Monoclinic Ru2GaBi from first principles

The starting structure is that of MnSi (P2_13), with Mn replaced by Ru and Si replaced by equal parts of Ga and Bi in one ordered arrangement.

Method
The geometry is from PBEsol (GPAW, 550 eV cutoff) under symmetry constraints. Single-point runs followed with r2SCAN (GPAW). Values from the machine-learned potential PET-OMat-S follow a separate relaxation.

Computing times, on virtual CPUs of a shared server
Method | k-points | One run
PBEsol (GPAW) | 7×7×7 | 1.8 min on 8 CPUs
r2SCAN (GPAW) | 7×7×7 | 6.1 min on 8 CPUs
PET-OMat-S | n/a | under 1 s on 1 CPU
One run is the wall time to compute the 8-atom cell from scratch, at fixed geometry with those k-points, plus any analysis of its bands, orbitals and charges, which differs between methods.

The density of states is a broadened average over interpolated bands, and can be 20% or more from the value at the Fermi level itself.

Structure
data_Ru2GaBi
_symmetry_space_group_name_H-M 'P21'
_symmetry_Int_Tables_number 4
_cell_length_a 5.066
_cell_length_b 5.117
_cell_length_c 5.07
_cell_angle_alpha 90
_cell_angle_beta 91.35
_cell_angle_gamma 90
loop_
_atom_site_label
_atom_site_fract_x
_atom_site_fract_y
_atom_site_fract_z
Ga1 0.4182 0.1639 0.1571
Ru1 0.8732 0.3614 0.133
Ru2 0.393 0.6325 0.3569
Bi1 0.0985 0.3423 0.6695

Properties
Method | Formation energy (eV/atom) | Volume per atom (Å³) | Bulk modulus (GPa) | Density of states at E_F (states/eV per atom)
PBEsol | 0.140 | 16.42 | n/a | 0.79
PET-OMat-S | 0.212 | 17.08 | 137 | n/a
r2SCAN | n/a | n/a | n/a | 0.63

It has no band gap in PBEsol, and the states at the Fermi level are mainly Ru d.

Stability
At 0 K, PET-OMat-S finds no imaginary vibration in a supercell of 64 atoms. In PBEsol it is unstable against its elements.